Computed properties of Pt2As (P4/nmm)

Pt2As was modelled from Pt2Sb (P4/nmm; itself made from Cu2Sb by substitution) by replacing Sb by As.

How was it computed?
PBE: plane-wave DFT (VASP), gave the structure
SevenNet-l3i5: machine-learned potential, relaxed for itself

Computing times, on virtual CPUs of a shared server
Method | k-points | One run
PBE (VASP) | 10×10×6 | 72 s on 1 CPU
SevenNet-l3i5 | n/a | under 1 s on 1 CPU
One run is the wall time to compute the 6-atom cell from scratch, at fixed geometry with those k-points, plus any analysis of its bands, orbitals and charges, which differs between methods.

A machine-learned potential finds that this structure, once disturbed, distorts and gains at least 168 meV per atom. The density of states is a broadened average over interpolated bands, and can be 20% or more from the value at the Fermi level itself.

Where are the atoms?
The crystal is tetragonal, P4/nmm (No. 129, origin choice 1), with a = 3.752 Å, c = 7.338 Å. Its sites are As 2c (0, 1/2, 0.370); Pt 2a (0, 0, 0), 2c (1/2, 0, 0.286).

What is known of its stability?
At 0 K, SevenNet-l3i5 finds it unstable, with imaginary vibration at the zone centre (down to 50i cm⁻¹).

What does the calculation predict?
Property | Method and value
Formation energy (eV/atom) | PBE gives −0.029, SevenNet-l3i5 gives −0.065
Volume per atom (Å³) | PBE gives 17.22, SevenNet-l3i5 gives 17.63
Density of states at E_F (states/eV per atom) | PBE gives 0.52

It has no band gap in PBE, and the states at the Fermi level are mainly Pt d.